Relaxed structures: MnFe2Pd4Ni5

The amount of Pt in MnFe2Pd4Ni5 was varied, by putting it in place of one Ni atom (next to 4 Mn and 8 Ni) in cells of 24 and 12 atoms. In each cell the atoms and the lattice relaxed.

MnFe2Pd4Ni5 (P4/mmm), spin-polarized, relaxed in HSE06:
{"group": "P4/mmm", "cell": {"a": 3.714, "c": 11.261}, "sites": [["Fe", "2g", 0, 0, 0.3202], ["Mn", "1a", 0, 0, 0], ["Ni", "1c", 0.5, 0.5, 0], ["Ni", "4i", 0, 0.5, 0.1565], ["Pd", "2e", 0, 0.5, 0.5], ["Pd", "2h", 0.5, 0.5, 0.3171]]}

Pt substituting for Ni (next to 4 Mn and 8 Ni) in MnFe2Pd4Ni5 (P4/mmm), 10% Pt, spin-polarized, relaxed in PBEsol:
{"group": "I4/mmm", "cell": {"a": 5.231, "c": 21.876}, "sites": [["Fe", "8g", 0, 0.5, 0.1577], ["Mn", "4c", 0, 0.5, 0], ["Ni", "2b", 0, 0, 0.5], ["Ni", "16m", 0.2454, 0.2454, 0.4207], ["Pd", "4e", 0, 0, 0.1587], ["Pd", "4e", 0, 0, 0.3402], ["Pd", "8f", 0.25, 0.25, 0.25], ["Pt", "2a", 0, 0, 0]]}

Pt substituting for Ni (next to 4 Mn and 8 Ni) in MnFe2Pd4Ni5 (P4/mmm), 20% Pt, spin-polarized, relaxed in PBEsol:
{"group": "P4/mmm", "cell": {"a": 3.712, "c": 11.033}, "sites": [["Fe", "2g", 0, 0, 0.3177], ["Mn", "1a", 0, 0, 0], ["Ni", "4i", 0, 0.5, 0.1632], ["Pd", "2e", 0, 0.5, 0.5], ["Pd", "2h", 0.5, 0.5, 0.3208], ["Pt", "1c", 0.5, 0.5, 0]]}

Pt substituting for Ni (next to 4 Mn and 8 Ni) in MnFe2Pd4Ni5 (P4/mmm), 20% Pt, spin-polarized, relaxed in HSE06:
{"group": "P4/mmm", "cell": {"a": 3.713, "c": 11.805}, "sites": [["Fe", "2g", 0, 0, 0.3266], ["Mn", "1a", 0, 0, 0], ["Ni", "4i", 0, 0.5, 0.1664], ["Pd", "2e", 0, 0.5, 0.5], ["Pd", "2h", 0.5, 0.5, 0.3258], ["Pt", "1c", 0.5, 0.5, 0]]}
